Relaxed structures: Cs2OsCl5Br

In Cs2OsCl5Br, one Br atom in 4 was replaced by S or I. All runs used one cell of 36 atoms, in which the atoms and the lattice relaxed.

Cs2OsCl5Br (I4mm), spin-polarized, relaxed in r2SCAN+D3(BJ)-ATM:
{"group": "I4mm", "cell": {"a": 7.303, "c": 10.205}, "sites": [["Br", "2a", 0, 0, 0.0048], ["Cl", "2a", 0, 0, 0.4811], ["Cl", "8c", 0.2266, 0.2266, 0.25], ["Cs", "4b", 0, 0.5, 0.0002], ["Os", "2a", 0, 0, 0.2496]]}

S substituting for Br in Cs2OsCl5Br (I4mm), 1 in 4, spin-polarized, relaxed in r2SCAN:
{"group": "I4mm", "cell": {"a": 10.406, "c": 20.796}, "sites": [["Br", "2a", 0, 0, 0.9973], ["Br", "4b", 0, 0.5, 0.245], ["Cl", "2a", 0, 0, 0.2617], ["Cl", "2a", 0, 0, 0.7634], ["Cl", "4b", 0, 0.5, 0.0107], ["Cl", "8d", 0, 0.225, 0.8766], ["Cl", "8d", 0, 0.2261, 0.375], ["Cl", "8d", 0, 0.273, 0.6241], ["Cl", "8d", 0, 0.2768, 0.1245], ["Cs", "8c", 0.2473, 0.2473, 0.4999], ["Cs", "8c", 0.2496, 0.2496, 0.7502], ["Os", "2a", 0, 0, 0.3814], ["Os", "2a", 0, 0, 0.8768], ["Os", "4b", 0, 0.5, 0.1244], ["S", "2a", 0, 0, 0.4862]]}

S substituting for Br in Cs2OsCl5Br (I4mm), 1 in 4, spin-polarized, relaxed in PBEsol:
{"group": "I4mm", "cell": {"a": 10.261, "c": 20.263}, "sites": [["Br", "2a", 0, 0, 0.997], ["Br", "4b", 0, 0.5, 0.2466], ["Cl", "2a", 0, 0, 0.2623], ["Cl", "2a", 0, 0, 0.7598], ["Cl", "4b", 0, 0.5, 0.0095], ["Cl", "8d", 0, 0.2268, 0.8748], ["Cl", "8d", 0, 0.2283, 0.3765], ["Cl", "8d", 0, 0.273, 0.6243], ["Cl", "8d", 0, 0.2734, 0.1244], ["Cs", "8c", 0.2463, 0.2463, 0.2504], ["Cs", "8c", 0.2475, 0.2475, 0.4993], ["Os", "2a", 0, 0, 0.3832], ["Os", "2a", 0, 0, 0.8748], ["Os", "4b", 0, 0.5, 0.1245], ["S", "2a", 0, 0, 0.4907]]}

S substituting for Br in Cs2OsCl5Br (I4mm), 1 in 4, spin-polarized, relaxed in r2SCAN+D3(BJ)-ATM:
{"group": "I4mm", "cell": {"a": 10.297, "c": 20.531}, "sites": [["Br", "2a", 0, 0, 0.9986], ["Br", "4b", 0, 0.5, 0.2464], ["Cl", "2a", 0, 0, 0.2603], ["Cl", "2a", 0, 0, 0.7618], ["Cl", "4b", 0, 0.5, 0.0093], ["Cl", "8d", 0, 0.2272, 0.8765], ["Cl", "8d", 0, 0.2283, 0.3751], ["Cl", "8d", 0, 0.2707, 0.6241], ["Cl", "8d", 0, 0.2745, 0.1245], ["Cs", "8c", 0.2475, 0.2475, 0.4999], ["Cs", "8c", 0.2497, 0.2497, 0.7502], ["Os", "2a", 0, 0, 0.3816], ["Os", "2a", 0, 0, 0.8767], ["Os", "4b", 0, 0.5, 0.1244], ["S", "2a", 0, 0, 0.4877]]}

I substituting for Br in Cs2OsCl5Br (I4mm), 1 in 4, spin-polarized, relaxed in r2SCAN:
{"group": "I4mm", "cell": {"a": 10.525, "c": 20.721}, "sites": [["Br", "2a", 0, 0, 0.9932], ["Br", "4b", 0, 0.5, 0.2465], ["Cl", "2a", 0, 0, 0.2621], ["Cl", "2a", 0, 0, 0.7583], ["Cl", "4b", 0, 0.5, 0.0113], ["Cl", "8d", 0, 0.2226, 0.8722], ["Cl", "8d", 0, 0.2228, 0.3759], ["Cl", "8d", 0, 0.2755, 0.1251], ["Cl", "8d", 0, 0.2794, 0.6258], ["Cs", "8c", 0.2434, 0.2434, 0.9993], ["Cs", "8c", 0.2465, 0.2465, 0.2499], ["I", "2a", 0, 0, 0.5059], ["Os", "2a", 0, 0, 0.3769], ["Os", "2a", 0, 0, 0.8722], ["Os", "4b", 0, 0.5, 0.1255]]}

I substituting for Br in Cs2OsCl5Br (I4mm), 1 in 4, spin-polarized, relaxed in PBEsol:
{"group": "I4mm", "cell": {"a": 10.382, "c": 20.111}, "sites": [["Br", "2a", 0, 0, 0.9973], ["Br", "4b", 0, 0.5, 0.2482], ["Cl", "2a", 0, 0, 0.2591], ["Cl", "2a", 0, 0, 0.7582], ["Cl", "4b", 0, 0.5, 0.0091], ["Cl", "8d", 0, 0.2244, 0.8739], ["Cl", "8d", 0, 0.2246, 0.3749], ["Cl", "8d", 0, 0.2755, 0.1249], ["Cl", "8d", 0, 0.276, 0.6253], ["Cs", "8c", 0.2453, 0.2453, 0.9993], ["Cs", "8c", 0.249, 0.249, 0.2497], ["I", "2a", 0, 0, 0.5073], ["Os", "2a", 0, 0, 0.3761], ["Os", "2a", 0, 0, 0.874], ["Os", "4b", 0, 0.5, 0.1251]]}

I substituting for Br in Cs2OsCl5Br (I4mm), 1 in 4, spin-polarized, relaxed in r2SCAN+D3(BJ)-ATM:
{"group": "I4mm", "cell": {"a": 10.417, "c": 20.44}, "sites": [["Br", "2a", 0, 0, 0.9948], ["Br", "4b", 0, 0.5, 0.2481], ["Cl", "2a", 0, 0, 0.2605], ["Cl", "2a", 0, 0, 0.7568], ["Cl", "4b", 0, 0.5, 0.0098], ["Cl", "8d", 0, 0.2248, 0.8723], ["Cl", "8d", 0, 0.2251, 0.3759], ["Cl", "8d", 0, 0.2734, 0.1251], ["Cl", "8d", 0, 0.2773, 0.6259], ["Cs", "8c", 0.2436, 0.2436, 0.9991], ["Cs", "8c", 0.2467, 0.2467, 0.2499], ["I", "2a", 0, 0, 0.5073], ["Os", "2a", 0, 0, 0.3768], ["Os", "2a", 0, 0, 0.8723], ["Os", "4b", 0, 0.5, 0.1256]]}
